Relaxed structures: Cd2STe

In Cd2STe, every Cd atom was replaced by Mg or Zn. Each began in the structure of Cd2STe, and the atoms and the lattice relaxed within its symmetry.

Cd2STe (P-4m2), relaxed in rev-vdW-DF2 (VASP):
{"group": "P-4m2", "cell": {"a": 4.414, "c": 6.189}, "sites": [["Cd", "2g", 0, 0.5, 0.2204], ["S", "1b", 0.5, 0.5, 0], ["Te", "1d", 0, 0, 0.5]]}

Cd2STe (P-4m2), relaxed in r2SCAN+rVV10 (VASP):
{"group": "P-4m2", "cell": {"a": 4.395, "c": 6.139}, "sites": [["Cd", "2g", 0, 0.5, 0.2197], ["S", "1b", 0.5, 0.5, 0], ["Te", "1d", 0, 0, 0.5]]}

Mg2STe (P-4m2), relaxed in rev-vdW-DF2 (VASP):
{"group": "P-4m2", "cell": {"a": 4.304, "c": 6.003}, "sites": [["Mg", "2g", 0, 0.5, 0.214], ["S", "1b", 0.5, 0.5, 0], ["Te", "1d", 0, 0, 0.5]]}

Mg2STe (P-4m2), relaxed in r2SCAN+rVV10 (VASP):
{"group": "P-4m2", "cell": {"a": 4.288, "c": 5.965}, "sites": [["Mg", "2g", 0, 0.5, 0.2137], ["S", "1b", 0.5, 0.5, 0], ["Te", "1d", 0, 0, 0.5]]}

Zn2STe (P-4m2), relaxed in rev-vdW-DF2 (VASP):
{"group": "P-4m2", "cell": {"a": 4.096, "c": 5.748}, "sites": [["S", "1b", 0.5, 0.5, 0], ["Te", "1d", 0, 0, 0.5], ["Zn", "2g", 0, 0.5, 0.2189]]}
